Tetragonal TaNbP2 from first principles

This crystal was modelled from TaNbN2 (P4/mmm; itself made from NbN by substitution) by replacing N by P.

Method
ABINIT relaxed the cell in PBE, with SPMS norm-conserving pseudopotentials, a 39 Ha cutoff and 0.1 eV Gaussian smearing. A copy was also relaxed with the machine-learned potential PET-OMat-S and LDA (VASP).

Computing times, on virtual CPUs of a shared server
Method | k-points | One run
PBE (ABINIT) | 10×10×7 | 4 min on 2 CPUs
LDA (VASP) | 10×10×7 | not given
r2SCAN (VASP) | 10×10×7 | not given
PET-OMat-S | n/a | under 1 s on 1 CPU
One run is the wall time to compute the 4-atom cell from scratch, at fixed geometry with those k-points, plus any analysis of its bands, orbitals and charges, which differs between methods.

A machine-learned potential finds that this structure, once disturbed, distorts and gains at least 229 meV per atom. The density of states is a broadened average over interpolated bands, and can be 20% or more from the value at the Fermi level itself. The formation energy's elemental references include orthorhombic P. The Fermi velocity is from interpolated bands, which at times puts it 10 to 20% too low.

Structure
The crystal is tetragonal (P4/mmm). Its primitive cell in POSCAR format:
TaNbP2
1.0
3.5796 0 0
0 3.5796 0
0 0 5.0776
P Nb Ta
2 1 1
Direct
0 0 0
0.5 0.5 0.5
0 0 0.5
0.5 0.5 0

Properties
Property | PBE | PET-OMat-S | LDA
Formation energy (eV/atom) | −0.542 | −0.504 | −0.606
Volume per atom (Å³) | 16.27 | 16.33 | 15.59
Bulk modulus (GPa) | n/a | 176 | n/a
Density of states at E_F (states/eV per atom) | 0.72 | n/a | 0.67
Mean Fermi velocity (10⁵ m/s) | 6.1 | n/a | 6.3

It has no band gap in PBE, and the states at the Fermi level are mainly Nb d and Ta d.

Stability
At 0 K, PET-OMat-S finds it unstable, with imaginary vibration at the zone centre (down to 158i cm⁻¹).